Trigonal Sr3Be3SbAs2H3 from first principles

Sr3Be3SbAs2H3 was modelled from SrBeAsH (P3m1) by replacing 33.3% of the As by Sb in an ordered pattern.

Our DFT code relaxed the cell in r2SCAN, with our DFT code's soft PAW datasets, plane waves to 500 eV, Gaussian smearing of 0.02 eV. That geometry also served for G0W0@r2SCAN (VASP). A copy was also relaxed with PBEsol (our DFT code).

Computing times, on virtual CPUs of a shared AMD EPYC server
Method | k-points | One run
r2SCAN (our DFT code) | 4×4×4 | 39 s on 1 CPU
PBEsol (our DFT code) | 4×4×4 | 24 s on 1 CPU
r2SCAN+D3(BJ)-ATM (our DFT code) | 4×4×4 | 42 s on 2 CPUs
r2SCAN-L (VASP) | 4×4×4 | not given
HSE06 (VASP) | 3×3×3 | not given
HISS+SOC (our DFT code) | 3×3×3 | 5.5 min on 2 CPUs
G0W0@r2SCAN (VASP) | 2×2×2 | not given
evGW0@PBEsol (VASP) | 2×2×2 | not given
One run is the wall time to compute the 12-atom cell from scratch, at fixed geometry with those k-points, plus any analysis of its bands, orbitals and charges, which differs between methods. Semilocal runs correct the energies, forces and stresses of HSE06 (VASP) and HISS+SOC (our DFT code) for a coarse k-mesh, and a single run's time leaves them out.

The G0W0@r2SCAN gap is rough, as its basis and k-mesh aren't fully converged. Spin-orbit coupling is left out of the properties listed below, though the crystal holds Sb.

The crystal is trigonal (R3). Its primitive cell in extended XYZ format, in Å:
12
Lattice="4.078 0 4.803 -2.039 3.5316 4.803 -2.039 -3.5316 4.803" pbc="T T T"
H -2.11 -1.162 5.393
H 0.022 2.285 5.393
H 2.088 -1.123 5.393
Be -2.158 -1.126 6.852
Be 0.015 2.226 6.852
Be 2.143 -1.1 6.852
Sb 0 -2.354 7.371
As 2.039 1.177 7.394
As -2.039 1.177 7.362
Sr -4.025 -0.015 9.62
Sr -0.039 -0.039 4.817
Sr -0.014 0.053 9.62

At 0 K, r2SCAN finds no imaginary vibration at the zone centre. Its r2SCAN energy of mixing from SrBeAsH and SrBeSbH in the P3m1 structure is +9 meV/atom.

Band gap (eV): r2SCAN gives 1.85, G0W0@r2SCAN gives 2.43, PBEsol gives 1.36
Formation energy (eV/atom): r2SCAN gives −0.814, PBEsol gives −0.717
Volume per atom (Å³): r2SCAN gives 17.29, PBEsol gives 16.64
Mean static permittivity: r2SCAN gives 13.2, PBEsol gives 14.0

In r2SCAN the gap is indirect; the valence edge is mainly As p, H s and Sb p; the conduction edge is mainly Sr d and Be p. The self-consistent evGW0@PBEsol in the program VASP gives a band gap of 2.37 eV.